Relaxed structures: BaPt2P

In BaPt2P, one P atom in 8 was replaced by S or Se. All runs used one cell of 32 atoms, in which the atoms and the lattice relaxed.

BaPt2P (I41/amd), relaxed in SG4 (VASP):
{"group": "I4_1/amd", "origin": 2, "cell": {"a": 5.205, "c": 15.113}, "sites": [["Ba", "4b", 0, 0.25, 0.375], ["P", "4a", 0, 0.25, 0.875], ["Pt", "8c", 0, 0, 0]]}

BaPt2P (I41/amd), relaxed in r2SCAN+D3(BJ)-ATM (our DFT code):
{"group": "I4_1/amd", "origin": 2, "cell": {"a": 5.228, "c": 15.172}, "sites": [["Ba", "4b", 0, 0.25, 0.375], ["P", "4a", 0, 0.25, 0.875], ["Pt", "8c", 0, 0, 0]]}

S substituting for P in BaPt2P (I41/amd), 1 in 8, relaxed in r2SCAN (our DFT code):
{"group": "I-42m", "cell": {"a": 7.419, "c": 30.446}, "sites": [["Ba", "4c", 0, 0.5, 0], ["Ba", "4e", 0, 0, 0.2497], ["Ba", "8i", 0.2476, 0.2476, 0.3742], ["P", "2b", 0, 0, 0.5], ["P", "4d", 0, 0.5, 0.25], ["P", "8i", 0.2493, 0.2493, 0.625], ["Pt", "8i", 0.1238, 0.1238, 0.0653], ["Pt", "8i", 0.1256, 0.1256, 0.562], ["Pt", "16j", 0.1245, 0.3742, 0.1875], ["S", "2a", 0, 0, 0]]}

S substituting for P in BaPt2P (I41/amd), 1 in 8, relaxed in PBEsol (our DFT code):
{"group": "I-42m", "cell": {"a": 7.367, "c": 30.271}, "sites": [["Ba", "4c", 0, 0.5, 0], ["Ba", "4e", 0, 0, 0.2498], ["Ba", "8i", 0.2481, 0.2481, 0.3742], ["P", "2b", 0, 0, 0.5], ["P", "4d", 0, 0.5, 0.25], ["P", "8i", 0.2499, 0.2499, 0.6249], ["Pt", "8i", 0.124, 0.124, 0.0645], ["Pt", "8i", 0.1255, 0.1255, 0.5621], ["Pt", "16j", 0.1238, 0.3735, 0.1875], ["S", "2a", 0, 0, 0]]}

S substituting for P in BaPt2P (I41/amd), 1 in 8, relaxed in SG4 (VASP):
{"group": "I-42m", "cell": {"a": 7.356, "c": 30.255}, "sites": [["Ba", "4c", 0, 0.5, 0], ["Ba", "4e", 0, 0, 0.2499], ["Ba", "8i", 0.2481, 0.2481, 0.3742], ["P", "2b", 0, 0, 0.5], ["P", "4d", 0, 0.5, 0.25], ["P", "8i", 0.2499, 0.2499, 0.1249], ["Pt", "8i", 0.124, 0.124, 0.0643], ["Pt", "8i", 0.1255, 0.1255, 0.5621], ["Pt", "16j", 0.1235, 0.3731, 0.1875], ["S", "2a", 0, 0, 0]]}

S substituting for P in BaPt2P (I41/amd), 1 in 8, relaxed in r2SCAN+D3(BJ)-ATM (our DFT code):
{"group": "I-42m", "cell": {"a": 7.388, "c": 30.403}, "sites": [["Ba", "4c", 0, 0.5, 0], ["Ba", "4e", 0, 0, 0.2498], ["Ba", "8i", 0.2478, 0.2478, 0.3742], ["P", "2b", 0, 0, 0.5], ["P", "4d", 0, 0.5, 0.25], ["P", "8i", 0.2493, 0.2493, 0.625], ["Pt", "8i", 0.1238, 0.1238, 0.0651], ["Pt", "8i", 0.1256, 0.1256, 0.562], ["Pt", "16j", 0.1242, 0.374, 0.1875], ["S", "2a", 0, 0, 0]]}

Se substituting for P in BaPt2P (I41/amd), 1 in 8, relaxed in r2SCAN (our DFT code):
{"group": "I-42m", "cell": {"a": 7.414, "c": 30.731}, "sites": [["Ba", "4c", 0, 0.5, 0], ["Ba", "4e", 0, 0, 0.2488], ["Ba", "8i", 0.2454, 0.2454, 0.3737], ["P", "2b", 0, 0, 0.5], ["P", "4d", 0, 0.5, 0.25], ["P", "8i", 0.2421, 0.2421, 0.6263], ["Pt", "8i", 0.1241, 0.1241, 0.0698], ["Pt", "8i", 0.126, 0.126, 0.5616], ["Pt", "16j", 0.1185, 0.3685, 0.688], ["Se", "2a", 0, 0, 0]]}

Se substituting for P in BaPt2P (I41/amd), 1 in 8, relaxed in PBEsol (our DFT code):
{"group": "I-42m", "cell": {"a": 7.362, "c": 30.555}, "sites": [["Ba", "4c", 0, 0.5, 0], ["Ba", "4e", 0, 0, 0.2488], ["Ba", "8i", 0.245, 0.245, 0.3739], ["P", "2b", 0, 0, 0.5], ["P", "4d", 0, 0.5, 0.25], ["P", "8i", 0.2418, 0.2418, 0.6262], ["Pt", "8i", 0.1241, 0.1241, 0.0694], ["Pt", "8i", 0.1261, 0.1261, 0.5615], ["Pt", "16j", 0.117, 0.3669, 0.688], ["Se", "2a", 0, 0, 0]]}

Se substituting for P in BaPt2P (I41/amd), 1 in 8, relaxed in SG4 (VASP):
{"group": "I-42m", "cell": {"a": 7.351, "c": 30.546}, "sites": [["Ba", "4c", 0, 0.5, 0], ["Ba", "4e", 0, 0, 0.2487], ["Ba", "8i", 0.2449, 0.2449, 0.3739], ["P", "2b", 0, 0, 0.5], ["P", "4d", 0, 0.5, 0.25], ["P", "8i", 0.2418, 0.2418, 0.6262], ["Pt", "8i", 0.1241, 0.1241, 0.0692], ["Pt", "8i", 0.1261, 0.1261, 0.5615], ["Pt", "16j", 0.1172, 0.3672, 0.688], ["Se", "2a", 0, 0, 0]]}

Se substituting for P in BaPt2P (I41/amd), 1 in 8, relaxed in r2SCAN+D3(BJ)-ATM (our DFT code):
{"group": "I-42m", "cell": {"a": 7.383, "c": 30.689}, "sites": [["Ba", "4c", 0, 0.5, 0], ["Ba", "4e", 0, 0, 0.2486], ["Ba", "8i", 0.2454, 0.2454, 0.3738], ["P", "2b", 0, 0, 0.5], ["P", "4d", 0, 0.5, 0.25], ["P", "8i", 0.2419, 0.2419, 0.6262], ["Pt", "8i", 0.1241, 0.1241, 0.0697], ["Pt", "8i", 0.126, 0.126, 0.5616], ["Pt", "16j", 0.118, 0.3681, 0.688], ["Se", "2a", 0, 0, 0]]}
